Relaxed structures: Sr2GeO4

In Sr2GeO4, every Ge atom was replaced by Si, Sn or Pb. Each began in the structure of Sr2GeO4, and the atoms and the lattice relaxed within its symmetry.

Sr2SiO4 (P21/m), relaxed in MS-B86bl (VASP):
{"group": "P2_1/m", "cell": {"a": 5.63, "b": 5.811, "c": 7.027, "beta": 108.48}, "sites": [["O", "2e", 0.3891, 0.75, 0.0397], ["O", "2e", 0.4389, 0.75, 0.6638], ["O", "4f", 0.0528, 0.5257, 0.7394], ["Si", "2e", 0.2427, 0.75, 0.7956], ["Sr", "2e", 0.19, 0.25, 0.0274], ["Sr", "2e", 0.2907, 0.25, 0.569]]}

Sr2SnO4 (P21/m), unstable to distortion according to a learned potential, relaxed in MS-B86bl (VASP):
{"group": "P2_1/m", "cell": {"a": 6.201, "b": 6.385, "c": 7.021, "beta": 108.77}, "sites": [["O", "2e", 0.4855, 0.75, 0.0938], ["O", "2e", 0.4976, 0.75, 0.6546], ["O", "4f", 0.0534, 0.5218, 0.754], ["Sn", "2e", 0.2866, 0.75, 0.8117], ["Sr", "2e", 0.164, 0.25, 0.0248], ["Sr", "2e", 0.2613, 0.25, 0.558]]}

Sr2SnO4 (P21/m), held on the lattice of Sr2GeO4, relaxed in r2SCAN (our DFT code):
{"group": "P2_1/m", "cell": {"a": 5.732, "b": 5.858, "c": 6.95, "beta": 109.32}, "sites": [["O", "2e", 0.4508, 0.75, 0.0866], ["O", "2e", 0.4769, 0.75, 0.641], ["O", "4f", 0.0182, 0.5042, 0.7396], ["Sn", "2e", 0.2603, 0.75, 0.7978], ["Sr", "2e", 0.1732, 0.25, 0.0307], ["Sr", "2e", 0.278, 0.25, 0.5651]]}

Sr2SnO4 (P21/m), held on the lattice of Sr2GeO4, relaxed in PBEsol (our DFT code):
{"group": "P2_1/m", "cell": {"a": 5.722, "b": 5.836, "c": 6.896, "beta": 109.23}, "sites": [["O", "2e", 0.4575, 0.75, 0.0904], ["O", "2e", 0.4783, 0.75, 0.6392], ["O", "4f", 0.0175, 0.5037, 0.7405], ["Sn", "2e", 0.2629, 0.75, 0.7997], ["Sr", "2e", 0.1737, 0.25, 0.0319], ["Sr", "2e", 0.2733, 0.25, 0.5634]]}

Sr2SnO4 (P21/m), held on the lattice of Sr2GeO4, relaxed in r2SCAN+rVV10 (our DFT code):
{"group": "P2_1/m", "cell": {"a": 5.695, "b": 5.79, "c": 6.947, "beta": 109.54}, "sites": [["O", "2e", 0.4456, 0.75, 0.0854], ["O", "2e", 0.4734, 0.75, 0.6392], ["O", "4f", 0.0126, 0.5013, 0.7373], ["Sn", "2e", 0.2555, 0.75, 0.7953], ["Sr", "2e", 0.1756, 0.25, 0.0318], ["Sr", "2e", 0.2821, 0.25, 0.5664]]}

Sr2SnO4 (P21/m), held on the lattice of Sr2GeO4, relaxed in MS-B86bl (VASP):
{"group": "P2_1/m", "cell": {"a": 5.804, "b": 5.995, "c": 7.013, "beta": 108.97}, "sites": [["O", "2e", 0.4546, 0.75, 0.0884], ["O", "2e", 0.4801, 0.75, 0.6427], ["O", "4f", 0.0218, 0.5067, 0.7418], ["Sn", "2e", 0.2633, 0.75, 0.8007], ["Sr", "2e", 0.173, 0.25, 0.0296], ["Sr", "2e", 0.2746, 0.25, 0.5645]]}
